Computed properties of InGaSSe2 (P3m1)

InGaSSe2 was built from InSbSSe2 (Cm; itself made from In2Se3 by substitution) by replacing Sb by Ga.

The geometry is from r2SCAN+rVV10 (VASP, 450 eV cutoff) under symmetry constraints. Values from rev-vdW-DF2 (VASP) follow a separate relaxation.

Computing times, on virtual CPUs of a shared Intel Xeon server
Method | k-points | One run
r2SCAN+rVV10 (VASP) | 11×11×4 | 3.4 min on 1 CPU
rev-vdW-DF2 (VASP) | 11×11×4 | 70 s on 1 CPU
r2SCAN (VASP) | 11×11×4 | 6 min on 1 CPU
MN15-L (VASP) | 11×11×4 | 11 min on 2 CPUs
HSE06 (VASP) | 10×10×4 | 8.8 min on 16 CPUs
One run is the wall time to compute the 5-atom cell from scratch, at fixed geometry with those k-points, plus any analysis of its bands, orbitals and charges, which differs between methods. HSE06 (VASP) takes its exact exchange from every second k-point along each axis.

A machine-learned potential finds that this structure, once disturbed, distorts and gains at least 103 meV per atom. The formation energy's elemental references include the S8 molecule. The density of states is a broadened average over interpolated bands, and can be 20% or more from the value at the Fermi level itself.

The crystal is trigonal (P3m1). Its primitive cell in fractional coordinates:
a, b, c = 3.773, 3.773, 9.31 Å; α, β, γ = 90°, 90°, 60°
S 0 0 0.0087
Se 0.6667 0.6667 0.3174
Se 0.3333 0.3333 0.6646
In 0.6667 0.6667 0.8196
Ga 0.3333 0.3333 0.1897

Method | Formation energy (eV/atom) | Volume per atom (Å³) | Density of states at E_F (states/eV per atom)
r2SCAN+rVV10 | −0.601 | 22.96 | 0.12
rev-vdW-DF2 | −0.477 | 23.20 | 0.22

It has no band gap in r2SCAN+rVV10, and the states at the Fermi level are mainly Se p.